Relaxed structures from a DFT study of N on O's site in HfO2 (P42/nmc)

They can include metastable forms and reference structures, such as a clean host or a free molecule. Learned potentials proposed many of the starting structures, and made any amorphous part.

A periodic cell (Hf20NO39, charge +5), relaxed in HSE06:
60
Lattice="3.5764 7.1528 -5.2019 3.5764 7.1528 5.2019 7.1528 -3.5764 -5.2019" pbc="T T T"
O 10.025 5.796 -8.122
O 9.946 2.779 -7.92
O 7.978 4.479 -7.574
Hf 9.725 4.53 -6.383
Hf 6.179 4.554 -6.444
O 10.222 6.343 -5.573
O 6.392 2.734 -5.355
O 9.816 2.709 -5.324
O 6.138 6.347 -5.305
O 8.041 8.116 -5.061
O 8.085 1.014 -5.011
O 8.146 4.674 -5.005
O 11.902 8.25 -5.014
O 4.626 4.295 -4.858
O 4.226 7.86 -4.489
Hf 8.059 -0.686 -3.962
Hf 8.04 2.817 -3.952
Hf 11.737 6.276 -3.979
Hf 7.794 6.469 -3.858
Hf 4.629 2.552 -3.817
Hf 8.03 9.814 -3.79
Hf 11.582 9.852 -3.698
Hf 4.563 5.846 -3.603
O 9.795 6.369 -3.08
O 2.857 2.609 -2.786
O 6.347 2.678 -2.655
O 9.729 2.909 -2.722
O 6.037 6.779 -2.7
O 6.163 9.728 -2.725
O 9.799 9.885 -2.688
O 8.034 0.838 -2.47
O 7.741 4.79 -2.486
O 4.689 0.685 -2.407
O 11.695 8.041 -2.407
O 8.114 8.076 -2.362
O 7.961 11.678 -2.307
O 4.554 4.424 -2.187
Hf 9.641 4.854 -1.772
Hf 2.857 0.895 -1.473
Hf 6.166 11.429 -1.365
Hf 9.919 8.159 -1.289
Hf 6.363 0.992 -1.198
Hf 2.679 4.448 -1.169
Hf 6.48 7.979 -1.053
Hf 6.291 4.356 -1.048
O 9.978 6.304 -0.333
O 2.479 2.582 -0.2
N 10.653 3.85 -0.187
O 6.45 6.141 -0.093
O 6.294 9.813 -0.147
O 6.849 13.364 -0.114
O 6.285 2.651 0.028
O 4.572 7.956 0.046
O 8.257 4.31 0.142
O 8.153 8.002 0.236
O 4.409 4.442 0.337
Hf 8.136 6.104 1.345
Hf 4.401 6.303 1.373
O 6.247 6.299 2.44
O 4.49 8.194 2.733

A periodic cell (Hf20NO39, charge +4, net moment 1 μB), relaxed in HSE06:
60
Lattice="3.5764 7.1528 -5.2019 3.5764 7.1528 5.2019 7.1528 -3.5764 -5.2019" pbc="T T T"
O 9.839 2.678 -7.979
O 8.083 4.549 -7.617
Hf 6.33 4.351 -6.478
Hf 9.844 4.592 -6.377
O 6.518 6.214 -5.604
O 9.883 2.711 -5.454
O 6.259 2.548 -5.392
O 13.419 9.895 -5.353
O 9.786 6.381 -5.308
O 6.349 -0.962 -5.235
O 8.028 8.224 -5.166
O 4.555 4.46 -5.08
O 8.241 0.82 -5.016
O 8.078 4.412 -4.992
O 11.654 8.111 -5.027
Hf 4.495 2.588 -4.004
Hf 8.08 2.639 -3.959
Hf 7.996 6.291 -3.992
Hf 4.387 6.108 -3.887
Hf 11.644 6.386 -3.928
Hf 11.638 9.897 -3.911
Hf 8.177 9.807 -3.799
Hf 8.031 -0.729 -3.584
O 6.162 6.585 -3.076
O 6.332 2.725 -2.809
O 9.812 2.887 -2.819
O 6.383 9.901 -2.763
O 9.889 9.919 -2.775
O 2.627 2.574 -2.666
O 9.974 6.102 -2.679
O 6.249 -0.807 -2.643
O 4.672 0.971 -2.588
O 4.439 4.452 -2.534
O 8.174 7.978 -2.493
O 8.133 11.763 -2.467
O 8.136 0.94 -2.378
O 7.836 4.741 -2.447
O 11.591 8.091 -2.444
O 4.44 8.249 -2.281
Hf 3.016 0.769 -1.531
Hf 6.147 4.382 -1.351
Hf 9.496 4.497 -1.355
Hf 2.646 4.619 -1.418
Hf 6.325 8.012 -1.408
Hf 9.881 7.87 -1.273
Hf 6.391 11.651 -1.282
Hf 6.34 0.985 -1.248
O 5.84 6.201 -0.485
O 6.3 9.854 -0.173
O 6.313 2.74 -0.149
N 1.059 0.818 -0.025
O 1.967 1.774 0.131
O 4.153 4.199 0.096
O 7.965 4.548 0.144
O 7.97 7.918 0.076
O 4.323 8.102 0.514
Hf 4.422 6.133 1.125
Hf 8.167 6.248 1.341
O 6.252 6.551 2.133
O 4.455 7.821 3.859

A periodic cell (Hf20NO39, charge +3), relaxed in HSE06:
60
Lattice="3.5764 7.1528 -5.2019 3.5764 7.1528 5.2019 7.1528 -3.5764 -5.2019" pbc="T T T"
O 9.61 2.675 -7.852
O 7.983 4.537 -7.607
Hf 6.199 4.32 -6.551
Hf 9.801 4.489 -6.496
O 6.151 6.306 -5.875
O 6.221 2.626 -5.436
O 9.825 2.727 -5.351
O 9.861 6.294 -5.362
O 6.52 -1.086 -5.335
O 13.512 9.963 -5.316
O 8.042 8.066 -5.08
O 7.973 4.535 -5.046
O 8.018 0.983 -4.873
O 4.49 4.442 -4.933
N 5.582 7.073 -4.869
O 11.789 8.071 -4.861
Hf 4.511 2.556 -3.99
Hf 7.993 2.818 -3.928
Hf 8.252 6.307 -3.942
Hf 11.696 6.267 -3.853
Hf 8.007 9.774 -3.901
Hf 11.52 9.871 -3.889
Hf 8.061 -0.722 -3.753
Hf 4.16 6.057 -3.692
O 6.195 6.626 -3.624
O 2.754 2.699 -2.833
O 6.266 2.71 -2.801
O 9.715 2.777 -2.768
O 9.881 6.205 -2.77
O 6.292 9.8 -2.787
O 9.774 9.854 -2.805
O 6.245 -0.882 -2.741
O 4.542 0.922 -2.464
O 7.895 4.667 -2.459
O 4.386 8 -2.495
O 8.072 7.945 -2.406
O 8.081 0.803 -2.275
O 4.432 4.572 -2.291
O 11.588 7.946 -2.272
O 8.003 11.731 -2.345
Hf 2.77 1.06 -1.443
Hf 9.687 4.464 -1.41
Hf 6.22 8.106 -1.371
Hf 6.236 0.868 -1.317
Hf 6.196 4.34 -1.238
Hf 2.598 4.506 -1.185
Hf 9.833 7.9 -1.236
Hf 6.299 11.667 -1.183
O 6.14 6.248 -0.706
O 6.295 2.599 -0.167
O 2.503 2.676 -0.172
O 6.344 9.802 -0.215
O 7.975 4.472 0.158
O 8.121 7.916 0.17
O 4.471 8.084 0.236
O 4.451 4.414 0.282
Hf 8.094 6.196 1.322
Hf 4.388 6.271 1.311
O 6.257 6.392 2.02
O 4.454 8.049 2.983

A periodic cell (Hf20NO39, charge +2, net moment 1 μB), relaxed in HSE06:
60
Lattice="3.5764 7.1528 -5.2019 3.5764 7.1528 5.2019 7.1528 -3.5764 -5.2019" pbc="T T T"
O 9.814 2.58 -8.059
O 8.06 4.491 -7.594
Hf 6.218 4.503 -6.551
Hf 9.747 4.559 -6.414
O 6.25 2.686 -5.529
O 9.808 2.744 -5.487
O 6.028 6.331 -5.467
O 13.639 9.903 -5.479
O 9.847 6.347 -5.424
O 8.046 1.058 -5.069
O 4.45 4.309 -5.071
O 8.001 4.595 -5.026
O 7.968 8.089 -5.016
O 11.732 8.089 -5.007
Hf 4.487 2.554 -3.96
Hf 8.033 2.817 -3.963
Hf 8.079 -0.562 -3.893
Hf 4.451 5.932 -3.898
Hf 11.635 6.28 -3.91
Hf 8.013 6.362 -3.894
Hf 8.049 9.849 -3.91
Hf 11.636 9.836 -3.915
N 4.448 8.05 -3.667
O 2.712 2.636 -2.894
O 6.259 2.669 -2.914
O 9.805 2.775 -2.906
O 9.793 6.226 -2.867
O 9.84 9.874 -2.902
O 6.288 -0.859 -2.816
O 6.24 6.272 -2.835
O 6.283 9.899 -2.842
O 4.524 0.896 -2.423
O 8.076 0.959 -2.403
O 4.468 4.419 -2.403
O 7.976 4.477 -2.425
O 11.598 7.985 -2.422
O 8.067 8.053 -2.393
O 8.049 11.7 -2.422
O 4.458 8.045 -2.281
Hf 2.764 0.911 -1.401
Hf 9.746 4.459 -1.416
Hf 6.292 0.928 -1.347
Hf 2.642 4.497 -1.32
Hf 6.232 4.458 -1.329
Hf 6.359 7.985 -1.257
Hf 9.881 8.007 -1.32
Hf 6.3 11.595 -1.299
O 2.424 2.622 -0.279
O 6.247 2.689 -0.28
O 6.254 9.772 -0.273
O 6.201 6.205 -0.245
O 10.044 6.188 -0.244
O 4.34 4.438 0.196
O 8.093 4.451 0.178
O 8.078 7.93 0.174
O 4.432 8.059 0.272
Hf 4.458 6.249 1.279
Hf 8.098 6.171 1.32
O 6.295 6.288 2.317
O 4.472 8.061 2.983

A periodic cell (Hf20NO39, charge +1), relaxed in HSE06:
60
Lattice="3.5764 7.1528 -5.2019 3.5764 7.1528 5.2019 7.1528 -3.5764 -5.2019" pbc="T T T"
O 9.782 2.703 -8.048
O 8.02 4.577 -7.574
Hf 6.263 4.452 -6.511
Hf 9.821 4.473 -6.506
O 9.889 2.641 -5.481
O 6.26 2.682 -5.494
O 6.38 6.189 -5.456
O 9.885 6.277 -5.501
O 13.336 9.817 -5.446
O 8.067 0.893 -4.986
O 8.144 4.431 -4.978
O 4.451 4.471 -4.986
O 8.071 8.018 -4.956
O 11.584 8.088 -4.997
Hf 11.594 6.338 -3.997
Hf 8.105 -0.877 -3.905
Hf 4.417 2.669 -3.892
Hf 8.099 2.696 -3.893
Hf 4.409 6.242 -3.906
Hf 8.02 6.195 -3.893
Hf 8.059 9.812 -3.942
Hf 11.61 9.859 -3.942
O 6.318 -0.848 -2.879
O 2.583 2.459 -2.864
O 6.258 2.683 -2.927
O 9.934 2.904 -2.863
O 9.896 6.027 -2.874
O 6.196 6.212 -2.88
O 9.835 9.834 -2.879
O 6.31 9.816 -2.847
O 4.59 0.903 -2.4
O 8.158 0.998 -2.39
O 4.358 4.366 -2.39
O 7.928 4.463 -2.4
O 8.073 7.938 -2.372
O 11.592 7.995 -2.407
O 8.079 11.674 -2.407
O 4.471 8.048 -2.34
Hf 6.38 0.906 -1.358
Hf 6.137 4.459 -1.358
Hf 2.601 4.448 -1.302
Hf 6.273 8.045 -1.303
Hf 9.831 8.066 -1.309
Hf 6.34 11.647 -1.303
Hf 2.932 0.865 -1.24
Hf 9.585 4.5 -1.24
O 6.26 2.683 -0.308
O 6.212 6.24 -0.299
O 9.717 6.328 -0.253
O 6.207 9.877 -0.279
O 2.761 2.701 -0.245
O 4.511 4.43 0.205
O 8.025 4.499 0.246
O 7.951 8.086 0.223
N 0.896 0.894 0.251
O 4.472 8.047 0.37
Hf 4.499 6.18 1.205
Hf 8.071 6.323 1.308
O 6.197 6.492 2.33
O 4.47 8.05 3.99

A periodic cell (Hf20NO39, net moment 1 μB), relaxed in HSE06:
60
Lattice="3.5764 7.1528 -5.2019 3.5764 7.1528 5.2019 7.1528 -3.5764 -5.2019" pbc="T T T"
O 9.858 2.662 -8.072
O 8.076 4.465 -7.539
Hf 6.297 4.486 -6.508
Hf 9.868 4.463 -6.51
O 6.208 2.691 -5.479
O 9.791 2.683 -5.477
O 9.795 6.239 -5.482
O 6.19 6.3 -5.471
O 13.261 9.815 -5.495
O 8.032 8.039 -4.954
O 8.005 0.901 -4.934
O 4.427 4.482 -4.936
O 7.981 4.482 -4.94
O 11.535 8.029 -4.914
Hf 8.117 -0.85 -3.87
Hf 4.51 2.697 -3.903
Hf 8.079 2.702 -3.895
Hf 4.524 6.232 -3.865
Hf 8.081 6.256 -3.895
Hf 11.657 6.251 -3.896
Hf 8.09 9.813 -3.904
Hf 11.659 9.834 -3.916
O 6.297 -0.898 -2.884
O 2.717 2.669 -2.866
O 6.286 2.685 -2.876
O 9.866 2.708 -2.88
O 6.29 6.247 -2.859
O 9.859 6.234 -2.881
O 9.852 9.84 -2.866
O 6.305 9.853 -2.853
O 4.536 0.896 -2.361
O 8.053 4.463 -2.352
O 8.082 0.913 -2.327
O 4.489 4.447 -2.315
O 4.501 8.042 -2.297
O 8.063 8.044 -2.348
O 11.64 8.03 -2.327
O 8.081 11.66 -2.329
Hf 2.789 0.887 -1.37
Hf 6.313 0.885 -1.286
Hf 2.699 4.462 -1.291
Hf 6.302 4.462 -1.301
Hf 9.881 4.473 -1.315
Hf 6.288 8.051 -1.274
Hf 9.854 8.063 -1.312
Hf 6.3 11.633 -1.301
O 2.604 2.632 -0.268
O 6.211 2.677 -0.274
O 6.194 6.249 -0.273
O 9.674 6.292 -0.313
O 6.2 9.855 -0.268
N 0.704 0.902 0.311
O 4.392 4.448 0.284
O 7.96 4.47 0.277
O 4.442 8.041 0.293
O 7.96 8.073 0.271
Hf 4.512 6.242 1.304
Hf 8.105 6.261 1.269
O 6.305 6.275 2.329
O 4.521 8.047 2.897

A periodic cell (Hf20NO39, charge -1), relaxed in HSE06:
60
Lattice="3.5764 7.1528 -5.2019 3.5764 7.1528 5.2019 7.1528 -3.5764 -5.2019" pbc="T T T"
O 9.852 2.68 -8.082
O 8.054 4.451 -7.513
Hf 9.837 4.444 -6.496
Hf 6.263 4.453 -6.506
O 6.259 2.683 -5.458
O 9.866 2.656 -5.48
O 6.35 6.224 -5.475
O 9.846 6.234 -5.48
O 13.307 9.83 -5.482
O 8.058 0.863 -4.934
O 8.094 4.428 -4.908
O 4.455 4.499 -4.934
O 8.106 8.021 -4.892
O 11.579 8.041 -4.912
Hf 8.039 -0.963 -3.934
Hf 8.058 2.64 -3.87
Hf 4.461 2.723 -3.865
Hf 8.046 6.216 -3.898
Hf 4.48 6.331 -3.937
Hf 11.612 6.251 -3.931
Hf 8.043 9.825 -3.916
Hf 11.627 9.842 -3.911
O 6.259 -0.889 -2.873
O 2.654 2.709 -2.877
O 6.26 2.683 -2.874
O 9.861 2.657 -2.876
O 6.257 6.255 -2.871
O 9.844 6.271 -2.864
O 6.246 9.839 -2.879
O 9.833 9.836 -2.863
O 4.471 8.049 -2.355
O 4.458 0.901 -2.313
O 8.034 0.948 -2.306
O 4.484 4.415 -2.305
O 8.061 4.466 -2.313
O 8.043 8.065 -2.311
O 11.623 8.069 -2.319
O 8.049 11.607 -2.318
Hf 2.609 0.877 -1.272
Hf 6.233 0.891 -1.284
Hf 2.694 4.453 -1.311
Hf 6.285 4.474 -1.283
Hf 9.912 4.487 -1.272
Hf 6.259 8.07 -1.294
Hf 9.837 8.067 -1.304
Hf 6.246 11.642 -1.311
O 2.79 2.687 -0.281
O 6.258 2.683 -0.271
O 6.252 6.283 -0.277
O 9.738 6.293 -0.274
O 6.225 9.86 -0.279
N 0.894 0.896 0.161
O 4.469 8.046 0.222
O 4.513 4.477 0.29
O 7.986 4.493 0.311
O 7.997 8.091 0.293
Hf 4.482 6.266 1.274
Hf 8.044 6.302 1.303
O 6.249 6.247 2.339
O 4.472 8.047 2.767

A periodic cell (Hf20NO39, charge +5), relaxed in DD-RSH-CAM:
60
Lattice="3.5764 7.1528 -5.2019 3.5764 7.1528 5.2019 7.1528 -3.5764 -5.2019" pbc="T T T"
O 10.019 5.815 -8.119
O 9.947 2.775 -7.922
O 7.976 4.478 -7.567
Hf 9.72 4.531 -6.385
Hf 6.177 4.551 -6.441
O 10.209 6.343 -5.566
O 6.387 2.731 -5.358
O 9.814 2.712 -5.326
O 6.146 6.34 -5.309
O 8.041 8.121 -5.056
O 8.086 1.015 -5.008
O 8.144 4.667 -5.004
O 11.905 8.244 -5.013
O 4.624 4.3 -4.85
O 4.222 7.857 -4.492
Hf 8.056 -0.68 -3.963
Hf 8.039 2.811 -3.955
Hf 11.742 6.274 -3.984
Hf 7.8 6.472 -3.865
Hf 4.626 2.554 -3.823
Hf 8.037 9.812 -3.793
Hf 11.583 9.85 -3.698
Hf 4.564 5.845 -3.6
O 9.798 6.365 -3.082
O 2.857 2.603 -2.793
O 6.344 2.678 -2.661
O 9.729 2.91 -2.731
O 6.047 6.764 -2.698
O 6.168 9.739 -2.737
O 9.802 9.879 -2.693
O 8.034 0.838 -2.465
O 7.747 4.79 -2.485
O 4.68 0.7 -2.406
O 11.693 8.046 -2.406
O 8.116 8.076 -2.357
O 7.964 11.673 -2.302
O 4.555 4.429 -2.181
Hf 9.645 4.857 -1.779
Hf 2.853 0.897 -1.469
Hf 6.17 11.417 -1.369
Hf 9.923 8.157 -1.286
Hf 6.359 0.988 -1.201
Hf 2.675 4.456 -1.169
Hf 6.48 7.973 -1.053
Hf 6.299 4.357 -1.047
O 9.984 6.304 -0.34
O 2.473 2.589 -0.209
N 10.657 3.852 -0.17
O 6.292 9.808 -0.155
O 6.447 6.142 -0.09
O 6.855 13.386 -0.111
O 6.288 2.649 0.018
O 4.569 7.955 0.053
O 8.248 4.314 0.155
O 8.146 7.999 0.238
O 4.409 4.443 0.34
Hf 8.132 6.102 1.351
Hf 4.404 6.302 1.372
O 6.25 6.298 2.441
O 4.49 8.187 2.734

A periodic cell (Hf20NO39, charge +4, net moment 1 μB), relaxed in DD-RSH-CAM:
60
Lattice="3.5764 7.1528 -5.2019 3.5764 7.1528 5.2019 7.1528 -3.5764 -5.2019" pbc="T T T"
O 9.836 2.671 -7.984
O 8.086 4.55 -7.616
Hf 6.33 4.355 -6.481
Hf 9.843 4.594 -6.38
O 6.52 6.213 -5.605
O 9.887 2.715 -5.457
O 6.259 2.553 -5.397
O 13.419 9.888 -5.355
O 9.785 6.377 -5.314
O 6.342 -0.958 -5.243
O 8.03 8.222 -5.165
O 4.553 4.458 -5.075
O 8.239 0.83 -5.007
O 8.079 4.414 -4.994
O 11.647 8.108 -5.021
Hf 4.495 2.586 -4.005
Hf 8.079 2.65 -3.957
Hf 7.994 6.291 -3.992
Hf 4.385 6.1 -3.883
Hf 11.643 6.387 -3.925
Hf 11.636 9.895 -3.915
Hf 8.178 9.809 -3.8
Hf 8.034 -0.722 -3.582
O 6.162 6.569 -3.07
O 6.327 2.724 -2.814
O 9.813 2.887 -2.822
O 6.382 9.9 -2.767
O 9.89 9.919 -2.783
O 6.252 -0.805 -2.651
O 2.63 2.57 -2.673
O 9.968 6.107 -2.683
O 4.669 0.967 -2.584
O 4.439 4.459 -2.528
O 8.167 7.982 -2.491
O 8.132 11.759 -2.462
O 8.136 0.937 -2.371
O 7.842 4.727 -2.449
O 11.591 8.087 -2.436
O 4.441 8.253 -2.277
Hf 3.015 0.766 -1.53
Hf 6.15 4.386 -1.355
Hf 9.5 4.497 -1.354
Hf 2.644 4.627 -1.415
Hf 6.32 8.013 -1.41
Hf 9.877 7.876 -1.276
Hf 6.392 11.649 -1.279
Hf 6.338 0.982 -1.249
O 5.848 6.201 -0.48
O 6.313 2.742 -0.157
O 6.301 9.853 -0.177
N 1.062 0.82 -0.026
O 1.955 1.767 0.127
O 4.159 4.204 0.1
O 7.973 4.544 0.144
O 7.974 7.922 0.08
O 4.327 8.102 0.516
Hf 4.425 6.137 1.122
Hf 8.169 6.25 1.337
O 6.254 6.543 2.139
O 4.457 7.823 3.873

A periodic cell (Hf20NO39, charge +3), relaxed in DD-RSH-CAM:
60
Lattice="3.5764 7.1528 -5.2019 3.5764 7.1528 5.2019 7.1528 -3.5764 -5.2019" pbc="T T T"
O 9.615 2.671 -7.863
O 7.986 4.533 -7.603
Hf 6.204 4.323 -6.552
Hf 9.801 4.487 -6.498
O 6.165 6.303 -5.863
O 6.218 2.629 -5.437
O 9.824 2.725 -5.357
O 9.86 6.291 -5.369
O 6.511 -1.075 -5.337
O 13.508 9.957 -5.317
O 8.05 8.068 -5.072
O 7.984 4.53 -5.038
O 8.018 0.982 -4.874
O 4.482 4.433 -4.93
N 5.598 7.058 -4.86
O 11.781 8.07 -4.863
Hf 4.509 2.553 -3.981
Hf 7.997 2.811 -3.926
Hf 8.257 6.306 -3.949
Hf 11.694 6.27 -3.854
Hf 8.01 9.779 -3.901
Hf 11.518 9.874 -3.89
Hf 8.061 -0.715 -3.753
Hf 4.163 6.046 -3.697
O 6.194 6.618 -3.646
O 2.748 2.685 -2.834
O 6.265 2.709 -2.805
O 9.72 2.781 -2.771
O 9.881 6.208 -2.775
O 6.289 9.802 -2.794
O 9.775 9.853 -2.805
O 6.248 -0.881 -2.746
O 4.536 0.921 -2.452
O 7.903 4.661 -2.454
O 4.391 8.001 -2.494
O 8.064 7.944 -2.407
O 8.079 0.803 -2.276
O 4.43 4.565 -2.295
O 11.583 7.949 -2.269
O 8.006 11.728 -2.337
Hf 2.764 1.055 -1.435
Hf 9.695 4.466 -1.406
Hf 6.22 8.115 -1.366
Hf 6.236 0.87 -1.315
Hf 6.199 4.347 -1.241
Hf 2.597 4.506 -1.185
Hf 9.827 7.908 -1.24
Hf 6.296 11.667 -1.187
O 6.133 6.255 -0.712
O 6.296 2.607 -0.176
O 2.509 2.679 -0.177
O 6.34 9.807 -0.218
O 7.973 4.478 0.164
O 8.118 7.918 0.175
O 4.468 8.082 0.244
O 4.449 4.421 0.283
Hf 8.091 6.2 1.327
Hf 4.387 6.272 1.311
O 6.253 6.392 2.025
O 4.453 8.05 2.988

A periodic cell (Hf20NO39, charge +2, net moment 1 μB), relaxed in DD-RSH-CAM:
60
Lattice="3.5764 7.1528 -5.2019 3.5764 7.1528 5.2019 7.1528 -3.5764 -5.2019" pbc="T T T"
O 9.813 2.575 -8.065
O 8.06 4.494 -7.59
Hf 6.218 4.501 -6.551
Hf 9.747 4.559 -6.414
O 6.25 2.687 -5.532
O 9.807 2.745 -5.491
O 6.031 6.327 -5.471
O 13.638 9.899 -5.483
O 9.846 6.347 -5.429
O 8.045 1.059 -5.064
O 4.449 4.308 -5.067
O 8.003 4.593 -5.021
O 7.967 8.088 -5.01
O 11.731 8.088 -5.003
Hf 4.486 2.554 -3.959
Hf 8.034 2.817 -3.962
Hf 8.079 -0.558 -3.893
Hf 4.452 5.929 -3.898
Hf 11.635 6.281 -3.91
Hf 8.015 6.36 -3.893
Hf 8.049 9.85 -3.91
Hf 11.635 9.836 -3.915
N 4.448 8.05 -3.658
O 2.712 2.634 -2.898
O 6.259 2.668 -2.919
O 9.806 2.777 -2.91
O 9.794 6.227 -2.87
O 9.84 9.875 -2.908
O 6.287 -0.855 -2.821
O 6.242 6.269 -2.839
O 6.283 9.903 -2.848
O 4.522 0.898 -2.419
O 8.076 0.955 -2.4
O 4.468 4.423 -2.401
O 7.978 4.474 -2.42
O 8.067 8.05 -2.389
O 11.598 7.985 -2.417
O 8.05 11.699 -2.417
O 4.458 8.045 -2.274
Hf 2.761 0.912 -1.401
Hf 9.749 4.459 -1.417
Hf 6.291 0.928 -1.349
Hf 2.642 4.499 -1.32
Hf 6.233 4.458 -1.33
Hf 6.358 7.984 -1.257
Hf 9.881 8.009 -1.319
Hf 6.3 11.592 -1.299
O 2.426 2.626 -0.283
O 6.247 2.689 -0.287
O 6.201 6.206 -0.25
O 6.256 9.771 -0.278
O 10.041 6.191 -0.248
O 4.341 4.439 0.2
O 8.094 4.451 0.185
O 8.076 7.932 0.178
O 4.432 8.059 0.278
Hf 4.458 6.248 1.279
Hf 8.095 6.173 1.322
O 6.295 6.288 2.315
O 4.473 8.061 2.986

A periodic cell (Hf20NO39, charge +1), relaxed in DD-RSH-CAM:
60
Lattice="3.5764 7.1528 -5.2019 3.5764 7.1528 5.2019 7.1528 -3.5764 -5.2019" pbc="T T T"
O 9.782 2.701 -8.053
O 8.021 4.576 -7.57
Hf 6.263 4.452 -6.512
Hf 9.821 4.472 -6.507
O 9.89 2.642 -5.484
O 6.26 2.682 -5.5
O 6.383 6.187 -5.461
O 9.888 6.276 -5.505
O 13.333 9.815 -5.45
O 8.07 0.896 -4.982
O 8.144 4.431 -4.973
O 4.448 4.469 -4.982
O 8.065 8.019 -4.955
O 11.581 8.087 -4.993
Hf 11.594 6.337 -3.998
Hf 8.105 -0.871 -3.903
Hf 4.418 2.667 -3.89
Hf 8.098 2.697 -3.891
Hf 4.409 6.236 -3.904
Hf 8.018 6.195 -3.894
Hf 8.058 9.813 -3.945
Hf 11.611 9.857 -3.945
O 6.319 -0.844 -2.883
O 2.585 2.464 -2.868
O 6.258 2.683 -2.929
O 9.931 2.899 -2.867
O 9.893 6.03 -2.878
O 6.196 6.208 -2.883
O 6.31 9.818 -2.852
O 9.835 9.834 -2.886
O 4.588 0.902 -2.395
O 8.155 0.998 -2.385
O 4.361 4.366 -2.385
O 7.929 4.464 -2.395
O 8.071 7.94 -2.368
O 11.593 7.995 -2.401
O 8.078 11.675 -2.401
O 4.471 8.048 -2.336
Hf 6.377 0.906 -1.356
Hf 6.14 4.459 -1.357
Hf 2.603 4.449 -1.3
Hf 6.273 8.046 -1.304
Hf 9.83 8.066 -1.311
Hf 6.338 11.645 -1.301
Hf 2.929 0.865 -1.239
Hf 9.588 4.5 -1.239
O 6.26 2.683 -0.312
O 6.209 6.241 -0.303
O 9.713 6.33 -0.259
O 6.206 9.876 -0.282
O 2.764 2.703 -0.249
O 4.515 4.432 0.209
O 8.031 4.498 0.248
O 7.951 8.086 0.228
N 0.896 0.895 0.253
O 4.472 8.047 0.373
Hf 4.5 6.182 1.204
Hf 8.073 6.323 1.307
O 6.2 6.489 2.325
O 4.47 8.05 3.995

A periodic cell (Hf20NO39, net moment 1 μB), relaxed in DD-RSH-CAM:
60
Lattice="3.5764 7.1528 -5.2019 3.5764 7.1528 5.2019 7.1528 -3.5764 -5.2019" pbc="T T T"
O 9.858 2.66 -8.077
O 8.078 4.466 -7.536
Hf 6.299 4.488 -6.508
Hf 9.869 4.463 -6.511
O 6.207 2.691 -5.486
O 9.792 2.684 -5.483
O 9.794 6.239 -5.489
O 6.187 6.301 -5.477
O 13.256 9.808 -5.505
O 8.032 8.04 -4.953
O 8.007 0.905 -4.93
O 4.428 4.478 -4.929
O 7.981 4.484 -4.936
O 11.531 8.027 -4.909
Hf 8.121 -0.839 -3.864
Hf 4.512 2.694 -3.904
Hf 8.078 2.705 -3.897
Hf 4.526 6.22 -3.857
Hf 8.08 6.258 -3.897
Hf 11.657 6.25 -3.894
Hf 8.091 9.815 -3.905
Hf 11.661 9.833 -3.919
O 6.299 -0.896 -2.891
O 2.72 2.667 -2.871
O 6.287 2.685 -2.882
O 9.865 2.708 -2.887
O 6.292 6.245 -2.861
O 9.857 6.233 -2.889
O 9.854 9.84 -2.875
O 6.309 9.856 -2.857
O 4.538 0.897 -2.358
O 8.051 4.462 -2.35
O 8.083 0.91 -2.323
O 4.489 4.449 -2.31
O 4.504 8.041 -2.284
O 8.062 8.046 -2.346
O 11.641 8.027 -2.322
O 8.084 11.663 -2.324
Hf 2.793 0.887 -1.374
Hf 6.314 0.884 -1.285
Hf 2.698 4.461 -1.288
Hf 6.302 4.463 -1.301
Hf 9.873 4.471 -1.317
Hf 6.288 8.05 -1.271
Hf 9.853 8.063 -1.314
Hf 6.301 11.632 -1.301
O 2.603 2.632 -0.273
O 6.211 2.678 -0.28
O 6.195 6.248 -0.277
O 9.669 6.297 -0.323
O 6.199 9.855 -0.272
N 0.686 0.901 0.333
O 4.393 4.45 0.29
O 7.963 4.469 0.278
O 4.443 8.041 0.303
O 7.959 8.073 0.275
Hf 4.513 6.243 1.306
Hf 8.107 6.26 1.266
O 6.308 6.279 2.324
O 4.519 8.047 2.91

A periodic cell (Hf20NO39, charge -1), relaxed in DD-RSH-CAM:
60
Lattice="3.5764 7.1528 -5.2019 3.5764 7.1528 5.2019 7.1528 -3.5764 -5.2019" pbc="T T T"
O 9.851 2.68 -8.085
O 8.053 4.45 -7.507
Hf 9.838 4.445 -6.5
Hf 6.261 4.451 -6.51
O 6.26 2.683 -5.465
O 9.868 2.658 -5.483
O 6.351 6.222 -5.48
O 9.845 6.234 -5.485
O 13.306 9.829 -5.488
O 8.057 0.864 -4.929
O 8.096 4.429 -4.903
O 4.457 4.498 -4.928
O 8.105 8.024 -4.89
O 11.579 8.041 -4.907
Hf 8.038 -0.96 -3.926
Hf 8.055 2.64 -3.87
Hf 4.463 2.724 -3.867
Hf 8.046 6.219 -3.897
Hf 4.48 6.326 -3.93
Hf 11.612 6.25 -3.929
Hf 8.043 9.828 -3.911
Hf 11.628 9.841 -3.908
O 6.256 -0.888 -2.878
O 2.657 2.709 -2.882
O 6.26 2.682 -2.878
O 9.859 2.658 -2.882
O 6.259 6.255 -2.876
O 9.844 6.271 -2.871
O 6.246 9.84 -2.884
O 9.834 9.836 -2.871
O 4.459 0.9 -2.31
O 8.035 0.95 -2.3
O 4.484 4.412 -2.299
O 8.059 4.468 -2.309
O 4.472 8.049 -2.346
O 8.042 8.066 -2.306
O 11.624 8.069 -2.312
O 8.048 11.608 -2.312
Hf 2.61 0.877 -1.274
Hf 6.235 0.889 -1.284
Hf 2.694 4.454 -1.312
Hf 6.284 4.475 -1.283
Hf 9.909 4.488 -1.274
Hf 6.259 8.071 -1.298
Hf 9.836 8.067 -1.309
Hf 6.248 11.639 -1.311
O 2.79 2.689 -0.287
O 6.258 2.682 -0.276
O 6.253 6.283 -0.281
O 9.738 6.296 -0.28
O 6.222 9.858 -0.282
N 0.894 0.896 0.167
O 4.469 8.045 0.228
O 4.514 4.477 0.295
O 7.986 4.491 0.314
O 7.995 8.091 0.298
Hf 4.482 6.265 1.278
Hf 8.046 6.298 1.302
O 6.251 6.248 2.332
O 4.471 8.046 2.772
